Magnetic moments of Pr7V4C9 (C2/m)

The starting structure is that of La7Os4C9 (C2/m), with La replaced by Pr, and Os replaced by V.

Method
VASP relaxed the atoms and the lattice in PBE, with PBE PAW potentials (C, V_pv, Pr_3), a 520 eV cutoff, Gaussian smearing of 0.1 eV and 6×6×3 k-points along the computed cell's own vectors. The spins are collinear and spin–orbit coupling is left out, so no moment has an orbital part. An atom's moment is the part within a sphere round it, so the atoms' moments needn't add up to the cell's.

Computing times, on virtual CPUs of a shared server
Method | k-points | Work | Runs | Total CPU time
PBE (VASP) | 6×6×3 | 1 cell of 20 atoms, relaxed | 5 | 8.8 h
A total includes any relaxation, mostly from another method's geometry, and further runs for band edges, spin states, other properties or references, whose cells and meshes can differ.

The 4f electrons of Pr are frozen in the core, as in Pr³⁺, so no computed moment includes theirs. By Hund's rules the free ion has 3.2 μB, from spin and orbit together, and a crystal's field can lower that. The PBE formation energy is against the pure elements, each relaxed by the same method, and has no fitted corrections. In a test on known compounds, such values lay typically 0.05 eV per atom from measured enthalpies, and over 0.18 in one case of ten. It doesn't show whether the crystal is stable against other compounds.

Results
Net spin moment of the 20-atom cell, without the 4f electrons of Pr: PBE gives 0.00 μB
Formation energy: PBE gives −0.139 eV/atom
Volume: PBE gives 18.06 Å³ per atom

In PBE the state given has no atom with a moment of 0.1 μB or more, and no gap or one of under 0.1 eV. Its spins started with sizes of 2.5 μB on V. The crystal was first relaxed from a start with parallel spins, and two other patterns of signs were then tried at that geometry. Both ended with much the same moments as the first. An order that wasn't tried may lie lower. The relaxation kept the symmetry of the atoms and their starting spins. Any distortions of under 0.02 Å were then averaged out.

Structure
The crystal is monoclinic, C2/m (No. 12), with a = 11.821 Å, b = 5.372 Å, c = 12.051 Å, β = 109.3°. These and the sites are of the conventional cell, and the computed one has 20 atoms.

Element | Site | Position | Spin moment in PBE, without the 4f electrons of Pr (μB)
C | 4i | 0.6236, 0, 0.2885 | 0.00
C | 4i | 0.0702, 0, 0.8129 | 0.00
C | 4i | 0.4028, 0, 0.3932 | 0.00
C | 4i | 0.8108, 0, 0.1427 | 0.00
C | 2b | 0, 1/2, 0 | 0.00
V | 4i | 0.6440, 0, 0.1384 | 0.00
V | 4i | 0.4267, 0, 0.5657 | 0.00
Pr | 4i | 0.3795, 0, 0.1622 | 0.00
Pr | 4i | 0.1451, 0, 0.3098 | 0.00
Pr | 4i | 0.1402, 0, 0.6200 | 0.00
Pr | 2a | 0, 0, 0 | 0.00